Monoclinic Cr2VAs2I2 from first principles

The starting structure is that of Cr2VTe4 (C2/m), with Te replaced by equal parts of As and I in one ordered arrangement.

How was it computed?
We optimised the atoms and lattice with plane-wave PBEsol, keeping the symmetry. For comparison we relaxed it with the machine-learned potential MACE-MPA-0.

Computing times, on virtual CPUs of a shared Intel Xeon (Granite Rapids) server
Method | k-points | One run
PBEsol | 9×6×9 | 1.7 min on 8 CPUs
MACE-MPA-0 | n/a | under 1 s on 1 CPU
One run is the wall time to compute the 7-atom cell from scratch, at fixed geometry with those k-points, plus any analysis of its bands, orbitals and charges, which differs between methods.

The density of states is a broadened average over interpolated bands, and can be 20% or more from the value at the Fermi level itself. The formation energy's elemental references include the I2 molecule. Bulk Cr2VAs2I2 was computed with parallel spins. At its relaxed geometry under PBEsol, the lower of two antiparallel starts ends about 60 meV per magnetic atom higher, and no other order was tried.

What does the calculation predict?
Formation energy (eV/atom): PBEsol gives −0.016, MACE-MPA-0 gives −0.062
Spin moment per atom (μB): PBEsol gives 1.26
Volume per atom (Å³): PBEsol gives 22.39, MACE-MPA-0 gives 24.25
Bulk modulus (GPa): MACE-MPA-0 gives 27
Density of states at E_F (states/eV per atom): PBEsol gives 0.40

It has no band gap in PBEsol, and the states at the Fermi level are mainly Cr d and V d.

What is known of its stability?
At 0 K, MACE-MPA-0 finds no imaginary vibration in a supercell of 14 atoms.

Where are the atoms?
The crystal is monoclinic (C2/m). Its primitive cell in POSCAR format:
Cr2VAs2I2
1.0
0 -3.8011 0
6.7784 0 0.0001
-3.8931 1.9005 6.0821
V Cr As I
1 2 2 2
Direct
0 0 0
0.7338 0.683 0.4676
0.2662 0.317 0.5324
0.8689 0.5663 0.7377
0.1311 0.4337 0.2623
0.6249 0.9455 0.2498
0.3751 0.0545 0.7502